Relaxed structures: MgCdZn2O4

Biaxial strain was applied to MgCdZn2O4 in the (11-20) plane. Positive strain is tensile. Indices refer to the conventional cell of the ordered crystal (P3m1). The atoms and the rest of the lattice relaxed, so that the only stress is the imposed one.

MgCdZn2O4 (P3m1), relaxed in PBE (Quantum ESPRESSO):
{"group": "P3m1", "cell": {"a": 3.352, "c": 10.989}, "sites": [["Cd", "1b", "1/3", "2/3", 0.7434], ["Mg", "1a", 0, 0, 0.4874], ["O", "1a", 0, 0, 0.3065], ["O", "1a", 0, 0, 0.8327], ["O", "1b", "1/3", "2/3", 0.0678], ["O", "1b", "1/3", "2/3", 0.5395], ["Zn", "1a", 0, 0, 0.0127], ["Zn", "1b", "1/3", "2/3", 0.2493]]}

MgCdZn2O4 (P3m1), +0.75% biaxial strain in the (11-20) plane, relaxed in PBE (Quantum ESPRESSO):
{"group": "Cm", "cell": {"a": 5.849, "b": 3.326, "c": 11.071, "beta": 90.0}, "sites": [["Cd", "2a", 0.0014, 0, 0.2569], ["Mg", "2a", 0.3325, 0, 0.5128], ["O", "2a", 0.0011, 0, 0.4599], ["O", "2a", 0.0017, 0, 0.9318], ["O", "2a", 0.3317, 0, 0.693], ["O", "2a", 0.3317, 0, 0.167], ["Zn", "2a", 0.0005, 0, 0.7512], ["Zn", "2a", 0.3329, 0, 0.9879]]}

MgCdZn2O4 (P3m1), +1.5% biaxial strain in the (11-20) plane, relaxed in PBE (Quantum ESPRESSO):
{"group": "Cm", "cell": {"a": 5.892, "b": 3.302, "c": 11.154, "beta": 90.0}, "sites": [["Cd", "2a", 0.0026, 0, 0.257], ["Mg", "2a", 0.3318, 0, 0.513], ["O", "2a", 0.0021, 0, 0.4594], ["O", "2a", 0.0032, 0, 0.9315], ["O", "2a", 0.3301, 0, 0.1669], ["O", "2a", 0.3302, 0, 0.6926], ["Zn", "2a", 0.001, 0, 0.7516], ["Zn", "2a", 0.3324, 0, 0.9885]]}

MgCdZn2O4 (P3m1), +2.25% biaxial strain in the (11-20) plane, relaxed in PBE (Quantum ESPRESSO):
{"group": "Cm", "cell": {"a": 5.936, "b": 3.278, "c": 11.236, "beta": 90.0}, "sites": [["Cd", "2a", 0.0037, 0, 0.2572], ["Mg", "2a", 0.3311, 0, 0.5132], ["O", "2a", 0.0032, 0, 0.4589], ["O", "2a", 0.0046, 0, 0.9312], ["O", "2a", 0.3287, 0, 0.1667], ["O", "2a", 0.3288, 0, 0.6922], ["Zn", "2a", 0.0014, 0, 0.7521], ["Zn", "2a", 0.3319, 0, 0.9891]]}

MgCdZn2O4 (P3m1), +2.25% biaxial strain in the (11-20) plane, other dimensions held, relaxed in PBE (Quantum ESPRESSO):
{"group": "Cm", "cell": {"a": 5.936, "b": 3.352, "c": 11.236, "beta": 90.0}, "sites": [["Cd", "2a", 0.0018, 0, 0.2558], ["Mg", "2a", 0.3323, 0, 0.5129], ["O", "2a", 0.0017, 0, 0.4591], ["O", "2a", 0.0022, 0, 0.9319], ["O", "2a", 0.3309, 0, 0.1674], ["O", "2a", 0.3311, 0, 0.693], ["Zn", "2a", 0.0005, 0, 0.7519], ["Zn", "2a", 0.3328, 0, 0.9887]]}
